Mg3CdAg2 (P4/mmm)

This crystal was built from Mg3AuAg2 (P4/mmm) by replacing Au by Cd.

How was it computed?
Structure relaxed by r2SCAN in the program VASP. Relaxed separately: PBEsol (VASP) and the machine-learned potential SevenNet-0.

Computing times, on virtual CPUs of a shared AMD EPYC server
Method | k-points | One run
r2SCAN (VASP) | 11×11×4 | not given
PBEsol (VASP) | 11×11×4 | not given
SCAN (GPAW) | 11×11×4 | 2 min on 8 CPUs
HSE06 (VASP) | 10×10×4 | not given
SevenNet-0 | n/a | under 1 s on 1 CPU
One run is the wall time to compute the 6-atom cell from scratch, at fixed geometry with those k-points, plus any analysis of its bands, orbitals and charges, which differs between methods. HSE06 (VASP) takes its exact exchange from every second k-point along each axis.

Optical values are for the mean permittivity over polarisations, from direct transitions, broadened by 0.1 eV or more, and lack excitons, local fields and phonons. They have a k-mesh of their own (26×26×10), which can leave them a few per cent off. Free electrons have Gaussian fillings of 0.2 eV here, and an assumed damping of 0.1 eV. In tests on known metals, the reflectance of orange or red light was typically 5 points off, but up to 30 in coloured ones such as copper and gold. In tests on known crystals, the index and extinction at 193 nm were typically 0.1 off, and at times 0.6. The density of states is a broadened average over interpolated bands, and can be 20% or more from the value at the Fermi level itself. A review of the runs doubts the density of states, as the k-mesh, or the interpolation on it, may be too coarse.

Where are the atoms?
The crystal is tetragonal (P4/mmm). Its primitive cell in POSCAR format:
Mg3CdAg2
1.0
3.2942 0 0
0 3.2942 0
0 0 10.4207
Mg Ag Cd
3 2 1
Direct
0 0 0
0 0 0.3149
0 0 0.6851
0.5 0.5 0.1577
0.5 0.5 0.8423
0.5 0.5 0.5

What does the calculation predict?
Formation energy (eV/atom): r2SCAN gives −0.186, PBEsol gives −0.211, SevenNet-0 gives −0.187
Volume per atom (Å³): r2SCAN gives 18.85, PBEsol gives 18.57, SevenNet-0 gives 19.43
Reflectance at 589 nm (%): r2SCAN gives 83.9, PBEsol gives 86.5
Refractive index at 589 nm: r2SCAN gives 1.44, PBEsol gives 1.12
Extinction coefficient at 193 nm: r2SCAN gives 1.44, PBEsol gives 1.38
Bulk modulus (GPa): SevenNet-0 gives 52
Density of states at E_F (states/eV per atom): r2SCAN gives 0.26, PBEsol gives 0.28
Highest phonon at Γ (cm⁻¹): PBEsol gives 247, SevenNet-0 gives 209

It has no band gap in r2SCAN. It has none in HSE06 either.

What is known of its stability?
At 0 K, PBEsol finds no imaginary vibration at the zone centre.